Crystal record: CsAgS (P63/mmc)

This crystal was modelled from RbAgS (P63/mmc) by replacing Rb by Cs.

VASP relaxed the cell in HSE06, with PBE PAW potentials (S, Ag, Cs_sv), a 450 eV cutoff, Gaussian smearing of 0.02 eV, 25% exact exchange screened at 0.2 1/Å, and energies, forces and stresses corrected to twice the k-points along each axis by r2SCAN's change. A copy was also relaxed with r2SCAN (VASP) and the machine-learned potential PET-OMAD-S.

Computing times, on virtual CPUs of a shared Intel Xeon server
Method | k-points | One run
HSE06 (VASP) | 4×4×2 | not given
r2SCAN (VASP) | 7×7×3 | not given
r2SCAN+D3(BJ) (GPAW) | 7×7×3 | 1.7 min on 2 CPUs
r2SCAN0 (VASP) | 4×4×2 | not given
PET-OMAD-S | n/a | under 1 s on 1 CPU
One run is the wall time to compute the 6-atom cell from scratch, at fixed geometry with those k-points, plus any analysis of its bands, orbitals and charges, which differs between methods. Semilocal runs correct the energies, forces and stresses of HSE06 (VASP) for a coarse k-mesh, and a single run's time leaves them out.

The formation energy's elemental references include the S8 molecule. The HSE06 k-mesh is coarse, which can put its gap about 0.05 eV off.

{"space_group": "P63/mmc (No. 194)", "abc_angstrom": [4.427, 4.427, 10.579], "angles": [90, 90, 120], "sites": [["S", "2d", 0.6667, 0.3333, 0.25], ["Cs", "2a", 0, 0, 0], ["Ag", "2c", 0.3333, 0.6667, 0.25]]}

Property | HSE06 | r2SCAN | PET-OMAD-S
Band gap (eV) | 1.51 | 0.92 | n/a
Formation energy (eV/atom) | −0.721 | −0.789 | −0.669
Volume per atom (Å³) | 29.92 | 29.59 | 28.04
Bulk modulus (GPa) | n/a | n/a | 35
Harmonic-mean electron mass (m_e) | n/a | 0.153 | n/a
Harmonic-mean hole mass (m_e) | n/a | 0.27 | n/a

In HSE06 the gap is direct; the valence edge is mainly S p and Ag d; the conduction edge is mainly Ag s and S s. r2SCAN0 typically makes a semiconductor's gap 0.7 eV too wide. The hybrid r2SCAN0 in the program VASP disagrees on the band gap, giving 2.44 eV. All-electron PBEsol in the program FLEUR disagrees on the band gap, giving 0.42 eV.

At 0 K, PBEsol in the program VASP finds no imaginary vibration at the zone centre.